Relaxed structures: Zr3Fe2Cu2P4

In Zr3Fe2Cu2P4, one Zr atom in 9 (next to 6 Cu and 6 P) was replaced by Hf or Ta. All runs used one cell of 33 atoms, in which the atoms and the lattice relaxed.

Zr3Fe2Cu2P4 (P-3m1), relaxed in r2SCAN (VASP):
{"group": "P-3m1", "cell": {"a": 3.728, "c": 13.377}, "sites": [["Cu", "2d", "1/3", "2/3", 0.8607], ["Fe", "2d", "1/3", "2/3", 0.4354], ["P", "2d", "1/3", "2/3", 0.1377], ["P", "2d", "1/3", "2/3", 0.599], ["Zr", "1a", 0, 0, 0], ["Zr", "2c", 0, 0, 0.2788]]}

Zr3Fe2Cu2P4 (P-3m1), relaxed in PBEsol (VASP):
{"group": "P-3m1", "cell": {"a": 3.717, "c": 13.212}, "sites": [["Cu", "2d", "1/3", "2/3", 0.1389], ["Fe", "2d", "1/3", "2/3", 0.5651], ["P", "2d", "1/3", "2/3", 0.3996], ["P", "2d", "1/3", "2/3", 0.8629], ["Zr", "1a", 0, 0, 0], ["Zr", "2c", 0, 0, 0.2776]]}

Zr3Fe2Cu2P4 (P-3m1), relaxed in SOGGA11 (VASP):
{"group": "P-3m1", "cell": {"a": 3.803, "c": 13.544}, "sites": [["Cu", "2d", "1/3", "2/3", 0.1399], ["Fe", "2d", "1/3", "2/3", 0.565], ["P", "2d", "1/3", "2/3", 0.3988], ["P", "2d", "1/3", "2/3", 0.863], ["Zr", "1a", 0, 0, 0], ["Zr", "2c", 0, 0, 0.281]]}

Hf substituting for Zr (next to 6 Cu and 6 P) in Zr3Fe2Cu2P4 (P-3m1), 1 in 9, relaxed in r2SCAN (VASP):
{"group": "P-31m", "cell": {"a": 6.454, "c": 13.35}, "sites": [["Cu", "6k", 0, 0.3328, 0.8623], ["Fe", "6k", 0, 0.3333, 0.4353], ["Hf", "1a", 0, 0, 0], ["P", "6k", 0, 0.333, 0.137], ["P", "6k", 0, 0.3334, 0.5993], ["Zr", "2c", "1/3", "2/3", 0], ["Zr", "2e", 0, 0, 0.2785], ["Zr", "4h", "1/3", "2/3", 0.2781]]}

Hf substituting for Zr (next to 6 Cu and 6 P) in Zr3Fe2Cu2P4 (P-3m1), 1 in 9, relaxed in PBEsol (VASP):
{"group": "P-31m", "cell": {"a": 6.436, "c": 13.189}, "sites": [["Cu", "6k", 0, 0.3329, 0.8623], ["Fe", "6k", 0, 0.3333, 0.4348], ["Hf", "1a", 0, 0, 0], ["P", "6k", 0, 0.333, 0.1366], ["P", "6k", 0, 0.3334, 0.6006], ["Zr", "2c", "1/3", "2/3", 0], ["Zr", "2e", 0, 0, 0.2774], ["Zr", "4h", "1/3", "2/3", 0.277]]}

Hf substituting for Zr (next to 6 Cu and 6 P) in Zr3Fe2Cu2P4 (P-3m1), 1 in 9, relaxed in SOGGA11 (VASP):
{"group": "P-31m", "cell": {"a": 6.586, "c": 13.533}, "sites": [["Cu", "6k", 0, 0.3329, 0.8614], ["Fe", "6k", 0, 0.3333, 0.4349], ["Hf", "1a", 0, 0, 0], ["P", "6k", 0, 0.3331, 0.137], ["P", "6k", 0, 0.3335, 0.6013], ["Zr", "2c", "1/3", "2/3", 0], ["Zr", "2e", 0, 0, 0.2812], ["Zr", "4h", "1/3", "2/3", 0.2807]]}

Ta substituting for Zr (next to 6 Cu and 6 P) in Zr3Fe2Cu2P4 (P-3m1), 1 in 9, relaxed in r2SCAN (VASP):
{"group": "P-31m", "cell": {"a": 6.45, "c": 13.277}, "sites": [["Cu", "6k", 0, 0.3323, 0.8647], ["Fe", "6k", 0, 0.3329, 0.4348], ["P", "6k", 0, 0.3327, 0.1359], ["P", "6k", 0, 0.3337, 0.5996], ["Ta", "1a", 0, 0, 0], ["Zr", "2c", "1/3", "2/3", 0], ["Zr", "2e", 0, 0, 0.2771], ["Zr", "4h", "1/3", "2/3", 0.2767]]}

Ta substituting for Zr (next to 6 Cu and 6 P) in Zr3Fe2Cu2P4 (P-3m1), 1 in 9, relaxed in PBEsol (VASP):
{"group": "P-31m", "cell": {"a": 6.432, "c": 13.116}, "sites": [["Cu", "6k", 0, 0.3327, 0.8647], ["Fe", "6k", 0, 0.3329, 0.4343], ["P", "6k", 0, 0.3323, 0.1354], ["P", "6k", 0, 0.3337, 0.6011], ["Ta", "1a", 0, 0, 0], ["Zr", "2c", "1/3", "2/3", 0], ["Zr", "2e", 0, 0, 0.2759], ["Zr", "4h", "1/3", "2/3", 0.2755]]}

Ta substituting for Zr (next to 6 Cu and 6 P) in Zr3Fe2Cu2P4 (P-3m1), 1 in 9, relaxed in SOGGA11 (VASP):
{"group": "P-31m", "cell": {"a": 6.579, "c": 13.458}, "sites": [["Cu", "6k", 0, 0.3319, 0.8646], ["Fe", "6k", 0, 0.333, 0.4346], ["P", "6k", 0, 0.3331, 0.1364], ["P", "6k", 0, 0.3337, 0.6018], ["Ta", "1a", 0, 0, 0], ["Zr", "2c", "1/3", "2/3", 0], ["Zr", "2e", 0, 0, 0.2795], ["Zr", "4h", "1/3", "2/3", 0.279]]}
